Relaxed structures: Sn3S2Se4

Sheets with different numbers of (001) layers were taken from layered Sn3S2Se4, stacked as in the bulk. Indices refer to the conventional cell of the ordered crystal (C2/m). On the hexagonal axes of the simpler crystal in which S and Se aren't told apart, (001) is of the type {0001}. Each sheet stands free in vacuum, and its atoms and in-plane lattice relaxed.

A sheet of Sn3S2Se4 (C2/m), 1 layer, relaxed in PBE+D3(BJ) (VASP):
9
Lattice="9.9582 -0.0005 0 -0.716 3.7083 0 0 0 16.227" pbc="T T F"
Se 8.572 1.655 6.473
Se 4.931 2.875 6.486
S 2.134 0.412 6.697
Sn 0 0 8.113
Sn 6.416 1.239 8.081
Sn 2.827 2.469 8.146
S 7.108 3.296 9.53
Se 4.311 0.832 9.741
Se 0.67 2.053 9.754

A sheet of Sn3S2Se4 (C2/m), 2 layers, relaxed in PBE+D3(BJ) (VASP):
18
Lattice="9.9738 -0.0005 0 -0.7172 3.7141 0 0 0 22.1825" pbc="T T F"
Se 8.594 1.659 6.49
Se 4.967 2.885 6.474
S 2.131 0.411 6.668
Sn 0.013 0.002 8.124
Sn 6.432 1.242 8.086
Sn 2.84 2.475 8.1
S 7.124 3.302 9.537
Se 4.306 0.831 9.708
Se 0.705 2.063 9.742
Se 8.55 1.651 12.44
Se 4.95 2.882 12.474
S 2.132 0.412 12.645
Sn 6.416 1.239 14.082
Sn 2.823 2.471 14.097
Sn 9.243 3.711 14.059
S 7.125 3.302 15.514
Se 4.289 0.828 15.709
Se 0.662 2.054 15.693
